Relaxed structures: CuZr

A uniaxial stress strained CuZr along [110]. Positive strain is tensile. The atoms and the rest of the lattice relaxed, so that the only stress is the imposed one.

CuZr (Pm-3m), unstable to distortion according to a learned potential, relaxed in LDA (SIESTA):
{"group": "Pm-3m", "cell": {"a": 3.179}, "sites": [["Cu", "1a", 0, 0, 0], ["Zr", "1b", 0.5, 0.5, 0.5]]}

CuZr (Pm-3m), -1% uniaxial strain along [110], relaxed in r2SCAN (VASP):
{"group": "Cmmm", "cell": {"a": 4.557, "b": 4.586, "c": 3.295}, "sites": [["Cu", "2a", 0, 0, 0], ["Zr", "2c", 0, 0.5, 0.5]]}

CuZr (Pm-3m), -1% uniaxial strain along [110], relaxed in LDA (SIESTA):
{"group": "Cmmm", "cell": {"a": 4.45, "b": 4.481, "c": 3.215}, "sites": [["Cu", "2a", 0, 0, 0], ["Zr", "2c", 0, 0.5, 0.5]]}

CuZr (Pm-3m), -0.5% uniaxial strain along [110], relaxed in r2SCAN (VASP):
{"group": "Cmmm", "cell": {"a": 4.58, "b": 4.594, "c": 3.275}, "sites": [["Cu", "2a", 0, 0, 0], ["Zr", "2c", 0, 0.5, 0.5]]}

CuZr (Pm-3m), +0.5% uniaxial strain along [110], relaxed in r2SCAN (VASP):
{"group": "Cmmm", "cell": {"a": 4.609, "b": 4.626, "c": 3.237}, "sites": [["Cu", "2a", 0, 0, 0], ["Zr", "2c", 0, 0.5, 0.5]]}

CuZr (Pm-3m), +0.5% uniaxial strain along [110], relaxed in LDA (SIESTA):
{"group": "Cmmm", "cell": {"a": 4.5, "b": 4.518, "c": 3.162}, "sites": [["Cu", "2a", 0, 0, 0], ["Zr", "2c", 0, 0.5, 0.5]]}

CuZr (Pm-3m), +1% uniaxial strain along [110], relaxed in r2SCAN (VASP):
{"group": "Cmmm", "cell": {"a": 4.614, "b": 4.649, "c": 3.22}, "sites": [["Cu", "2a", 0, 0, 0], ["Zr", "2c", 0, 0.5, 0.5]]}

CuZr (Pm-3m), +1% uniaxial strain along [110], relaxed in LDA (SIESTA):
{"group": "Cmmm", "cell": {"a": 4.506, "b": 4.54, "c": 3.144}, "sites": [["Cu", "2a", 0, 0, 0], ["Zr", "2c", 0, 0.5, 0.5]]}

CuZr (Pm-3m), +1% uniaxial strain along [110], other dimensions held, relaxed in r2SCAN (VASP):
{"group": "Cmmm", "cell": {"a": 4.603, "b": 4.649, "c": 3.255}, "sites": [["Cu", "2a", 0, 0, 0], ["Zr", "2c", 0, 0.5, 0.5]]}

CuZr (Pm-3m), +1% uniaxial strain along [110], other dimensions held, relaxed in LDA (SIESTA):
{"group": "Cmmm", "cell": {"a": 4.495, "b": 4.54, "c": 3.179}, "sites": [["Cu", "2a", 0, 0, 0], ["Zr", "2c", 0, 0.5, 0.5]]}
